Relaxed structures: In2Ga6Se7S

Sheets with different numbers of (100) layers were taken from layered In2Ga6Se7S, stacked as in the bulk. Indices refer to the conventional cell of the ordered crystal (Cm). Each sheet stands free in vacuum, and its atoms and in-plane lattice relaxed.

In2Ga6Se7S (Cm), relaxed in rVV10 (our DFT code):
{"group": "Cm", "cell": {"a": 19.87, "b": 3.888, "c": 13.504, "beta": 125.29}, "sites": [["Ga", "2a", 0.0765, 0.5, 0.3136], ["Ga", "2a", 0.0771, 0, 0.0661], ["Ga", "2a", 0.0781, 0, 0.5675], ["Ga", "2a", 0.4225, 0.5, 0.9367], ["Ga", "2a", 0.4231, 0.5, 0.4341], ["Ga", "2a", 0.4245, 0, 0.1861], ["In", "2a", 0.0864, 0.5, 0.8256], ["In", "2a", 0.4149, 0, 0.6753], ["S", "2a", 0.1448, 0.5, 0.0528], ["Se", "2a", 0.1476, 0.5, 0.5397], ["Se", "2a", 0.1478, 0, 0.2917], ["Se", "2a", 0.1655, 0, 0.7972], ["Se", "2a", 0.3354, 0.5, 0.5132], ["Se", "2a", 0.3455, 0, 0.7964], ["Se", "2a", 0.3528, 0.5, 0.0443], ["Se", "2a", 0.3534, 0, 0.2898]]}

In2Ga6Se7S (Cm), relaxed in r2SCAN+D3(BJ) (our DFT code):
{"group": "Cm", "cell": {"a": 19.813, "b": 3.796, "c": 13.196, "beta": 124.47}, "sites": [["Ga", "2a", 0.0733, 0.5, 0.8124], ["Ga", "2a", 0.0746, 0, 0.5631], ["Ga", "2a", 0.0756, 0, 0.0613], ["Ga", "2a", 0.4237, 0.5, 0.4335], ["Ga", "2a", 0.4251, 0.5, 0.9354], ["Ga", "2a", 0.4253, 0, 0.6882], ["In", "2a", 0.0835, 0.5, 0.3236], ["In", "2a", 0.4161, 0, 0.1774], ["S", "2a", 0.3592, 0, 0.9507], ["Se", "2a", 0.1417, 0.5, 0.706], ["Se", "2a", 0.1435, 0, 0.9524], ["Se", "2a", 0.1506, 0.5, 0.1998], ["Se", "2a", 0.1613, 0, 0.4845], ["Se", "2a", 0.3382, 0.5, 0.2064], ["Se", "2a", 0.3558, 0.5, 0.7113], ["Se", "2a", 0.3568, 0, 0.464]]}

In2Ga6Se7S (Cm), relaxed in r2SCAN+D4 (our DFT code):
{"group": "Cm", "cell": {"a": 19.876, "b": 3.798, "c": 13.205, "beta": 124.35}, "sites": [["Ga", "2a", 0.0729, 0.5, 0.8121], ["Ga", "2a", 0.0743, 0, 0.5627], ["Ga", "2a", 0.0753, 0, 0.0609], ["Ga", "2a", 0.424, 0.5, 0.4338], ["Ga", "2a", 0.4255, 0, 0.6884], ["Ga", "2a", 0.4255, 0.5, 0.9356], ["In", "2a", 0.0832, 0.5, 0.3233], ["In", "2a", 0.4165, 0, 0.1779], ["S", "2a", 0.36, 0, 0.9515], ["Se", "2a", 0.1409, 0.5, 0.7053], ["Se", "2a", 0.1428, 0, 0.9517], ["Se", "2a", 0.1499, 0.5, 0.1991], ["Se", "2a", 0.1607, 0, 0.484], ["Se", "2a", 0.3388, 0.5, 0.207], ["Se", "2a", 0.3563, 0.5, 0.7118], ["Se", "2a", 0.3575, 0, 0.4647]]}

A sheet of In2Ga6Se7S (Cm), 1 layer, relaxed in HSE06+D3 (VASP):
16
Lattice="3.7984 0 0 0 13.2047 0 0 0 18.3533" pbc="T T F"
Se 0 4.53 6.528
Se 1.899 7.731 6.832
Se 0 11.017 6.792
S 1.899 0.944 6.909
In 1.899 3.298 7.826
Ga 0 6.577 7.917
Ga 1.899 9.933 7.934
Ga 0 13.186 7.961
Ga 0 6.587 10.397
Ga 1.899 9.919 10.375
Ga 0 13.158 10.436
In 1.899 3.332 10.577
Se 1.899 7.732 11.479
Se 0 10.962 11.543
Se 1.899 0.941 11.668
Se 0 4.591 11.84

A sheet of In2Ga6Se7S (Cm), 1 layer, relaxed in rVV10 (our DFT code):
16
Lattice="3.8778 0 0 0 13.4502 0 0 0 18.3533" pbc="T T F"
Se 0 4.616 6.479
Se 1.939 7.874 6.79
Se 0 11.222 6.753
S 1.939 0.958 6.871
In 1.939 3.357 7.805
Ga 0 6.701 7.905
Ga 1.939 10.117 7.921
Ga 0 13.434 7.947
Ga 0 6.712 10.412
Ga 1.939 10.101 10.385
Ga 0 13.406 10.448
In 1.939 3.394 10.596
Se 1.939 7.877 11.522
Se 0 11.166 11.578
Se 1.939 0.955 11.713
Se 0 4.679 11.89

A sheet of In2Ga6Se7S (Cm), 1 layer, relaxed in r2SCAN+D3(BJ) (our DFT code):
16
Lattice="3.7967 0 0 0 13.1808 0 0 0 18.3533" pbc="T T F"
Se 0 4.529 6.523
Se 1.898 7.717 6.848
Se 0 10.994 6.802
S 1.898 0.937 6.91
In 1.898 3.296 7.828
Ga 0 6.562 7.929
Ga 1.898 9.916 7.946
Ga 0 13.161 7.969
Ga 0 6.572 10.392
Ga 1.898 9.901 10.365
Ga 0 13.134 10.425
In 1.898 3.33 10.571
Se 1.898 7.72 11.469
Se 0 10.942 11.533
Se 1.898 0.935 11.66
Se 0 4.587 11.846

A sheet of In2Ga6Se7S (Cm), 2 layers, relaxed in HSE06+D3 (VASP):
32
Lattice="3.7887 0 0 0 13.1723 0 0 0 26.463" pbc="T T F"
Se 0 4.514 6.386
Se 1.894 7.698 6.704
Se 0 10.97 6.663
S 1.894 0.925 6.767
In 1.894 3.278 7.681
Ga 0 6.547 7.795
Ga 1.894 9.892 7.812
Ga 0 13.138 7.826
Ga 0 6.56 10.276
Ga 1.894 9.873 10.252
Ga 0 13.112 10.3
In 1.894 3.313 10.427
Se 1.894 7.698 11.368
Se 0 10.921 11.416
Se 1.894 0.932 11.525
Se 0 4.558 11.7
Se 1.894 12.105 14.779
Se 1.894 5.406 15.041
Se 0 2.128 15.071
S 0 8.528 15.131
In 0 10.869 16.068
Ga 1.894 0.976 16.162
Ga 0 4.323 16.181
Ga 1.894 7.576 16.196
Ga 1.894 0.989 18.642
Ga 0 4.308 18.619
Ga 1.894 7.549 18.672
In 0 10.911 18.815
Se 0 2.13 19.73
Se 1.894 5.357 19.783
Se 0 8.527 19.913
Se 1.894 12.167 20.084

A sheet of In2Ga6Se7S (Cm), 2 layers, relaxed in rVV10 (our DFT code):
32
Lattice="3.8854 0 0 0 13.475 0 0 0 26.463" pbc="T T F"
Se 0 4.639 6.469
Se 1.943 7.886 6.805
Se 0 11.227 6.774
S 1.943 0.945 6.867
In 1.943 3.359 7.769
Ga 0 6.715 7.92
Ga 1.943 10.124 7.942
Ga 0 13.449 7.947
Ga 0 6.731 10.432
Ga 1.943 10.101 10.409
Ga 0 13.424 10.448
In 1.943 3.4 10.553
Se 1.943 7.883 11.559
Se 0 11.179 11.587
Se 1.943 0.973 11.688
Se 0 4.663 11.856
Se 1.943 12.366 14.618
Se 0 2.169 14.89
Se 1.943 5.526 14.881
S 0 8.709 14.951
In 0 11.095 15.923
Ga 1.943 0.995 16.012
Ga 0 4.412 16.035
Ga 1.943 7.75 16.046
Ga 1.943 1.01 18.521
Ga 0 4.395 18.497
Ga 1.943 7.72 18.551
In 0 11.147 18.711
Se 0 2.171 19.634
Se 1.943 5.473 19.673
Se 0 8.705 19.825
Se 1.943 12.444 19.991

A sheet of In2Ga6Se7S (Cm), 2 layers, relaxed in r2SCAN+D3(BJ) (our DFT code):
32
Lattice="3.7986 0 0 0 13.1873 0 0 0 26.463" pbc="T T F"
Se 0 4.539 6.489
Se 1.899 7.717 6.831
Se 0 10.986 6.791
S 1.899 0.925 6.881
In 1.899 3.293 7.779
Ga 0 6.564 7.914
Ga 1.899 9.91 7.937
Ga 0 13.159 7.943
Ga 0 6.578 10.379
Ga 1.899 9.89 10.357
Ga 0 13.134 10.399
In 1.899 3.33 10.516
Se 1.899 7.714 11.47
Se 0 10.94 11.514
Se 1.899 0.945 11.615
Se 0 4.571 11.797
Se 1.899 12.112 14.682
Se 0 2.123 14.974
Se 1.899 5.406 14.952
S 0 8.523 15.024
In 0 10.869 15.969
Ga 1.899 0.969 16.063
Ga 0 4.319 16.082
Ga 1.899 7.58 16.097
Ga 1.899 0.983 18.526
Ga 0 4.304 18.499
Ga 1.899 7.551 18.556
In 0 10.915 18.709
Se 0 2.126 19.607
Se 1.899 5.353 19.656
Se 0 8.521 19.8
Se 1.899 12.18 19.975

A sheet of In2Ga6Se7S (Cm), 2 layers, relaxed in r2SCAN+D4 (our DFT code):
32
Lattice="3.7985 0 0 0 13.1867 0 0 0 26.463" pbc="T T F"
Se 0 4.532 6.434
Se 0 10.98 6.732
S 1.899 0.921 6.826
Se 1.899 7.711 6.774
In 1.899 3.288 7.728
Ga 0 6.558 7.856
Ga 1.899 9.905 7.879
Ga 0 13.152 7.887
Ga 0 6.57 10.322
Ga 1.899 9.886 10.3
Ga 0 13.127 10.344
In 1.899 3.324 10.468
Se 1.899 7.709 11.411
Se 0 10.934 11.46
Se 1.899 0.936 11.565
Se 0 4.568 11.75
Se 1.899 12.118 14.729
Se 0 2.128 15.029
Se 1.899 5.409 15.003
S 0 8.528 15.083
In 0 10.877 16.021
Ga 1.899 0.973 16.117
Ga 0 4.325 16.136
Ga 1.899 7.581 16.154
Ga 1.899 0.988 18.581
Ga 0 4.311 18.554
Ga 1.899 7.554 18.613
In 0 10.922 18.764
Se 0 2.132 19.662
Se 1.899 5.357 19.714
Se 0 8.527 19.855
Se 1.899 12.186 20.034
